Relaxed structures: YTeCl

In YTeCl, every Cl atom was replaced by Br or I. Each began in the structure of YTeCl, and the atoms and the lattice relaxed within its symmetry.

YTeCl (P4/nmm), relaxed in PBEsol (VASP):
{"group": "P4/nmm", "origin": 2, "cell": {"a": 4.296, "c": 7.93}, "sites": [["Cl", "2a", 0.25, 0.75, 0], ["Te", "2c", 0.25, 0.25, 0.3677], ["Y", "2c", 0.25, 0.25, 0.7635]]}

YTeCl (P4/nmm), relaxed in vdW-DF-cx (Quantum ESPRESSO):
{"group": "P4/nmm", "origin": 2, "cell": {"a": 4.307, "c": 7.952}, "sites": [["Cl", "2a", 0.25, 0.75, 0], ["Te", "2c", 0.25, 0.25, 0.3674], ["Y", "2c", 0.25, 0.25, 0.7632]]}

YTeCl (P4/nmm), relaxed in vdW-DF2 (VASP):
{"group": "P4/nmm", "origin": 2, "cell": {"a": 4.487, "c": 8.21}, "sites": [["Cl", "2a", 0.25, 0.75, 0], ["Te", "2c", 0.25, 0.25, 0.3653], ["Y", "2c", 0.25, 0.25, 0.7617]]}

YTeCl (P4/nmm), relaxed in MS2 (VASP):
{"group": "P4/nmm", "origin": 2, "cell": {"a": 4.345, "c": 7.994}, "sites": [["Cl", "2a", 0.25, 0.75, 0], ["Te", "2c", 0.25, 0.25, 0.3682], ["Y", "2c", 0.25, 0.25, 0.7624]]}

YTeCl (P4/nmm), relaxed in vdW-DF-C09 (SIESTA):
{"group": "P4/nmm", "origin": 2, "cell": {"a": 4.315, "c": 7.941}, "sites": [["Cl", "2a", 0.25, 0.75, 0], ["Te", "2c", 0.25, 0.25, 0.366], ["Y", "2c", 0.25, 0.25, 0.7633]]}

YTeBr (P4/nmm), relaxed in PBEsol (VASP):
{"group": "P4/nmm", "origin": 2, "cell": {"a": 4.453, "c": 8.046}, "sites": [["Br", "2a", 0.25, 0.75, 0], ["Te", "2c", 0.25, 0.25, 0.367], ["Y", "2c", 0.25, 0.25, 0.7519]]}

YTeBr (P4/nmm), relaxed in vdW-DF-cx (Quantum ESPRESSO):
{"group": "P4/nmm", "origin": 2, "cell": {"a": 4.463, "c": 8.071}, "sites": [["Br", "2a", 0.25, 0.75, 0], ["Te", "2c", 0.25, 0.25, 0.3669], ["Y", "2c", 0.25, 0.25, 0.7515]]}

YTeBr (P4/nmm), relaxed in vdW-DF2 (VASP):
{"group": "P4/nmm", "origin": 2, "cell": {"a": 4.668, "c": 8.343}, "sites": [["Br", "2a", 0.25, 0.75, 0], ["Te", "2c", 0.25, 0.25, 0.3671], ["Y", "2c", 0.25, 0.25, 0.749]]}

YTeBr (P4/nmm), relaxed in MS2 (VASP):
{"group": "P4/nmm", "origin": 2, "cell": {"a": 4.501, "c": 8.119}, "sites": [["Br", "2a", 0.25, 0.75, 0], ["Te", "2c", 0.25, 0.25, 0.3677], ["Y", "2c", 0.25, 0.25, 0.7512]]}

YTeBr (P4/nmm), relaxed in vdW-DF-C09 (SIESTA):
{"group": "P4/nmm", "origin": 2, "cell": {"a": 4.471, "c": 8.062}, "sites": [["Br", "2a", 0.25, 0.75, 0], ["Te", "2c", 0.25, 0.25, 0.3661], ["Y", "2c", 0.25, 0.25, 0.7514]]}

YTeI (P4/nmm), unstable to distortion according to a learned potential, relaxed in PBEsol (VASP):
{"group": "P4/nmm", "origin": 2, "cell": {"a": 4.747, "c": 8.102}, "sites": [["I", "2a", 0.25, 0.75, 0], ["Te", "2c", 0.25, 0.25, 0.3645], ["Y", "2c", 0.25, 0.25, 0.7388]]}

YTeI (P4/nmm), unstable to distortion according to a learned potential, relaxed in vdW-DF2 (VASP):
{"group": "P4/nmm", "origin": 2, "cell": {"a": 5.01, "c": 8.418}, "sites": [["I", "2a", 0.25, 0.75, 0], ["Te", "2c", 0.25, 0.25, 0.3694], ["Y", "2c", 0.25, 0.25, 0.736]]}

YTeI (P4/nmm), unstable to distortion according to a learned potential, relaxed in MS2 (VASP):
{"group": "P4/nmm", "origin": 2, "cell": {"a": 4.788, "c": 8.181}, "sites": [["I", "2a", 0.25, 0.75, 0], ["Te", "2c", 0.25, 0.25, 0.3651], ["Y", "2c", 0.25, 0.25, 0.739]]}

YTeI (P4/nmm), unstable to distortion according to a learned potential, relaxed in vdW-DF-C09 (SIESTA):
{"group": "P4/nmm", "origin": 2, "cell": {"a": 4.772, "c": 8.133}, "sites": [["I", "2a", 0.25, 0.75, 0], ["Te", "2c", 0.25, 0.25, 0.3643], ["Y", "2c", 0.25, 0.25, 0.7376]]}

YTeBr (P4/nmm), held on the lattice of YTeCl, relaxed in r2SCAN (VASP):
{"group": "P4/nmm", "origin": 2, "cell": {"a": 4.367, "c": 8.022}, "sites": [["Br", "2a", 0.25, 0.75, 0], ["Te", "2c", 0.25, 0.25, 0.3666], ["Y", "2c", 0.25, 0.25, 0.7509]]}

YTeBr (P4/nmm), held on the lattice of YTeCl, relaxed in PBEsol (VASP):
{"group": "P4/nmm", "origin": 2, "cell": {"a": 4.296, "c": 7.93}, "sites": [["Br", "2a", 0.25, 0.75, 0], ["Te", "2c", 0.25, 0.25, 0.3674], ["Y", "2c", 0.25, 0.25, 0.7524]]}

YTeBr (P4/nmm), held on the lattice of YTeCl, relaxed in vdW-DF2 (VASP):
{"group": "P4/nmm", "origin": 2, "cell": {"a": 4.487, "c": 8.21}, "sites": [["Br", "2a", 0.25, 0.75, 0], ["Te", "2c", 0.25, 0.25, 0.3668], ["Y", "2c", 0.25, 0.25, 0.7497]]}

YTeBr (P4/nmm), held on the lattice of YTeCl, relaxed in MS2 (VASP):
{"group": "P4/nmm", "origin": 2, "cell": {"a": 4.345, "c": 7.994}, "sites": [["Br", "2a", 0.25, 0.75, 0], ["Te", "2c", 0.25, 0.25, 0.368], ["Y", "2c", 0.25, 0.25, 0.752]]}

YTeBr (P4/nmm), held on the lattice of YTeCl, relaxed in vdW-DF-C09 (SIESTA):
{"group": "P4/nmm", "origin": 2, "cell": {"a": 4.315, "c": 7.941}, "sites": [["Br", "2a", 0.25, 0.75, 0], ["Te", "2c", 0.25, 0.25, 0.3661], ["Y", "2c", 0.25, 0.25, 0.7518]]}
